Relaxed structures: FeCoP2S6

Sheets with different numbers of (001) layers were taken from layered FeCoP2S6, stacked as in the bulk. Indices refer to the conventional cell of the ordered crystal (C2). Each sheet stands free in vacuum, and its atoms and in-plane lattice relaxed.

A sheet of FeCoP2S6 (C2), 1 layer, spin-polarized, relaxed in rev-vdW-DF2 (VASP):
10
Lattice="5.8115 0 0 -2.9058 5.0073 0 0 0 16.1549" pbc="T T F"
S -0.939 1.709 6.452
S 2.037 3.235 6.554
S 2.105 0.075 6.656
P 0.07 0.022 6.99
Co 2.906 1.751 8.077
Fe 0 3.188 8.077
P 5.742 0.022 9.165
S 3.707 0.075 9.499
S 3.774 3.235 9.601
S 0.939 1.709 9.703

A sheet of FeCoP2S6 (C2), 2 layers, spin-polarized, relaxed in rev-vdW-DF2 (VASP):
20
Lattice="5.8092 0 0 -2.9046 5.0123 0 0 0 22.3704" pbc="T T F"
S -0.913 1.704 6.424
S 2.064 3.238 6.524
S 2.131 0.07 6.627
P 0.096 0.017 6.965
Co 2.944 1.753 8.046
Fe 0.018 3.195 8.042
P 5.776 0.023 9.143
S 3.74 0.072 9.479
S 0.974 1.723 9.649
S 3.815 3.241 9.573
S 2.794 1.723 12.721
S -0.048 3.241 12.798
S 0.028 0.072 12.891
P 3.801 0.023 13.227
Co 0.824 1.753 14.324
Fe 3.749 3.195 14.328
P 3.672 0.017 15.405
S 1.636 0.07 15.743
S 1.703 3.238 15.846
S 4.68 1.704 15.946
